Relaxed structures: SrNi3Ge2

Films of SrNi3Ge2 with (10-10) faces were cut to different thicknesses. Each has the bulk's composition, and bare surfaces. The in-plane lattice was held at the bulk's, and all atoms relaxed.

SrNi3Ge2 (P63/mmc), relaxed in r2SCAN:
{"group": "P6_3/mmc", "cell": {"a": 4.012, "c": 14.28}, "sites": [["Ge", "4f", "1/3", "2/3", 0.5951], ["Ni", "2a", 0, 0, 0], ["Ni", "4f", "1/3", "2/3", 0.0709], ["Sr", "2b", 0, 0, 0.25]]}

SrNi3Ge2 (P63/mmc), relaxed in PBEsol:
{"group": "P6_3/mmc", "cell": {"a": 3.999, "c": 14.086}, "sites": [["Ge", "4f", "1/3", "2/3", 0.5961], ["Ni", "2a", 0, 0, 0], ["Ni", "4f", "1/3", "2/3", 0.0719], ["Sr", "2b", 0, 0, 0.25]]}

The (10-10) surface of SrNi3Ge2 (P63/mmc), 3.5 Å film, relaxed in r2SCAN:
12
Lattice="4.0119 0 0 0 14.2823 0 0 0 15.3088" pbc="T T F"
Ge 0 8.212 6.281
Ge 0 13.211 6.281
Ni 0 1.15 6.825
Ni 0 5.991 6.825
Sr 2.006 10.712 7.406
Ni 2.006 0 7.654
Ni 2.006 7.141 7.654
Sr 2.006 3.571 7.903
Ni 0 8.291 8.484
Ni 0 13.132 8.484
Ge 0 1.071 9.028
Ge 0 6.07 9.028

The (10-10) surface of SrNi3Ge2 (P63/mmc), 3.5 Å film, relaxed in PBEsol:
12
Lattice="3.9987 0 0 0 14.0841 0 0 0 15.3088" pbc="T T F"
Ge 0 8.096 6.302
Ge 0 13.03 6.302
Ni 0 1.175 6.797
Ni 0 5.867 6.797
Sr 1.999 10.563 7.46
Ni 1.999 0 7.654
Ni 1.999 7.042 7.654
Sr 1.999 3.521 7.849
Ni 0 8.217 8.512
Ni 0 12.909 8.512
Ge 0 1.054 9.006
Ge 0 5.988 9.006

The (10-10) surface of SrNi3Ge2 (P63/mmc), 6.9 Å film, relaxed in r2SCAN:
24
Lattice="4.0119 0 0 0 14.2823 0 0 0 18.7721" pbc="T T F"
Ge 0 8.28 6.583
Ge 0 13.144 6.583
Ni 0 1.089 6.801
Ni 0 6.052 6.801
Sr 2.006 10.712 7.238
Sr 2.006 3.571 7.298
Ni 2.006 7.237 7.543
Ni 2.006 14.187 7.543
Ni 0 7.972 8.902
Ni 0 13.451 8.902
Ge 0 1.578 8.984
Ge 0 5.563 8.984
Ge 2.006 8.719 9.788
Ge 2.006 12.704 9.788
Ni 2.006 0.831 9.87
Ni 2.006 6.31 9.87
Ni 0 0.095 11.229
Ni 0 7.046 11.229
Sr 0 3.571 11.534
Sr 0 10.712 11.474
Ni 2.006 8.231 11.971
Ni 2.006 13.193 11.971
Ge 2.006 1.138 12.189
Ge 2.006 6.003 12.189

The (10-10) surface of SrNi3Ge2 (P63/mmc), 6.9 Å film, relaxed in PBEsol:
24
Lattice="3.9987 0 0 0 14.0841 0 0 0 18.7721" pbc="T T F"
Ge 0 8.162 6.585
Ge 0 12.964 6.585
Ni 0 1.109 6.836
Ni 0 5.933 6.836
Sr 1.999 10.563 7.212
Sr 1.999 3.521 7.294
Ni 1.999 7.137 7.54
Ni 1.999 13.989 7.54
Ni 0 7.844 8.905
Ni 0 13.282 8.905
Ge 0 1.603 9.023
Ge 0 5.44 9.023
Ge 1.999 8.645 9.749
Ge 1.999 12.482 9.749
Ni 1.999 0.802 9.867
Ni 1.999 6.24 9.867
Ni 0 0.095 11.232
Ni 0 6.947 11.232
Sr 0 10.563 11.478
Sr 0 3.521 11.56
Ni 1.999 8.151 11.936
Ni 1.999 12.975 11.936
Ge 1.999 1.12 12.187
Ge 1.999 5.922 12.187

The (10-10) surface of SrNi3Ge2 (P63/mmc), 10.4 Å film, relaxed in r2SCAN:
36
Lattice="4.0119 0 0 0 14.2823 0 0 0 22.2353" pbc="T T F"
Ge 0 8.306 6.506
Ge 0 13.117 6.506
Ni 0 1.064 6.714
Ni 0 6.077 6.714
Sr 2.006 3.571 7.34
Sr 2.006 10.712 7.27
Ni 2.006 7.203 7.618
Ni 2.006 14.22 7.618
Ni 0 8.111 8.811
Ni 0 13.312 8.811
Ge 0 1.438 8.911
Ge 0 5.703 8.911
Ge 2.006 8.524 9.877
Ge 2.006 12.9 9.877
Ni 2.006 0.987 10.033
Ni 2.006 6.154 10.033
Sr 0 10.712 11.037
Ni 0 0 11.118
Ni 0 7.141 11.118
Sr 0 3.571 11.199
Ni 2.006 8.128 12.202
Ni 2.006 13.295 12.202
Ge 2.006 1.382 12.358
Ge 2.006 5.759 12.358
Ge 0 8.579 13.325
Ge 0 12.845 13.325
Ni 0 0.97 13.425
Ni 0 6.171 13.425
Ni 2.006 0.062 14.617
Ni 2.006 7.079 14.617
Sr 2.006 10.712 14.896
Sr 2.006 3.571 14.965
Ni 0 8.205 15.521
Ni 0 13.219 15.521
Ge 0 1.165 15.729
Ge 0 5.976 15.729

The (10-10) surface of SrNi3Ge2 (P63/mmc), 10.4 Å film, relaxed in PBEsol:
36
Lattice="3.9987 0 0 0 14.0841 0 0 0 22.2353" pbc="T T F"
Ge 0 8.193 6.513
Ge 0 12.933 6.513
Ni 0 1.079 6.713
Ni 0 5.963 6.713
Sr 1.999 10.563 7.338
Sr 1.999 3.521 7.353
Ni 1.999 7.083 7.623
Ni 1.999 14.043 7.623
Ni 0 8.011 8.818
Ni 0 13.115 8.818
Ge 0 1.43 8.918
Ge 0 5.612 8.918
Ge 1.999 8.429 9.883
Ge 1.999 12.697 9.883
Ni 1.999 0.978 10.034
Ni 1.999 6.064 10.034
Sr 0 10.563 11.044
Ni 0 0 11.118
Ni 0 7.042 11.118
Sr 0 3.521 11.192
Ni 1.999 8.02 12.201
Ni 1.999 13.106 12.201
Ge 1.999 1.387 12.353
Ge 1.999 5.655 12.353
Ge 0 8.472 13.317
Ge 0 12.654 13.317
Ni 0 0.969 13.417
Ni 0 6.073 13.417
Ni 1.999 0.041 14.613
Ni 1.999 7.001 14.613
Sr 1.999 3.521 14.898
Sr 1.999 10.563 14.882
Ni 0 8.121 15.522
Ni 0 13.006 15.522
Ge 0 1.151 15.722
Ge 0 5.891 15.722
